Crystal record: V3TaS2Se4Te2 (P3m1)

V3TaS2Se4Te2 was built from W3MoS2Se4Te2 (P3m1) by replacing Mo by Ta, then rearranging the S and Te atoms into a pattern of space group P3m1, then replacing W by V.

Method
The geometry is from r2SCAN+D3(BJ) (VASP, 500 eV cutoff) under symmetry constraints. Values from rev-vdW-DF2 (VASP) follow a separate relaxation.

Computing times, on virtual CPUs of a shared Intel Xeon server
Method | k-points | One run
r2SCAN+D3(BJ) (VASP) | 10×10×1 | 26 min on 16 CPUs
rev-vdW-DF2 (VASP) | 10×10×1 | 17 min on 16 CPUs
One run is the wall time to compute the 24-atom cell from scratch, at fixed geometry with those k-points, plus any analysis of its bands, orbitals and charges, which differs between methods.

r2SCAN+D3(BJ) tends to overstate a metal's moments. The formation energy's elemental references include the S8 molecule. The density of states is a broadened average over interpolated bands, and can be 20% or more from the value at the Fermi level itself. The spins were started parallel, and another order may lie lower.

Structure
The crystal is trigonal (P3m1). Its primitive cell in POSCAR format:
V3TaS2Se4Te2
1.0
3.3946 0 0
-1.6973 2.9398 0
0 0 51.3628
S Te Se Ta V
4 4 8 2 6
Direct
0.3333 0.6667 0.0202
0.3333 0.6667 0.4529
0.3333 0.6667 0.2051
0.3333 0.6667 0.7048
0.3333 0.6667 0.5149
0.3333 0.6667 0.9582
0.3333 0.6667 0.267
0.3333 0.6667 0.7667
0 0 0.0797
0 0 0.5796
0 0 0.1454
0 0 0.6451
0 0 0.3324
0 0 0.8321
0 0 0.3932
0 0 0.8929
0.3333 0.6667 0.1126
0.3333 0.6667 0.6124
0 0 0.9946
0 0 0.4784
0 0 0.2306
0 0 0.7303
0.3333 0.6667 0.3628
0.3333 0.6667 0.8625

Properties
Property | Method and value
Formation energy (eV/atom) | r2SCAN+D3(BJ) gives −0.803, rev-vdW-DF2 gives −0.707
Spin moment per atom (μB) | r2SCAN+D3(BJ) gives 0.31, rev-vdW-DF2 gives 0.19
Volume per atom (Å³) | r2SCAN+D3(BJ) gives 21.36, rev-vdW-DF2 gives 21.14
Density of states within 0.4 eV of E_F (states/eV per atom) | r2SCAN+D3(BJ) gives 0.37, rev-vdW-DF2 gives 0.59

It has no band gap in r2SCAN+D3(BJ), and the states at the Fermi level are mainly V d and Ta d.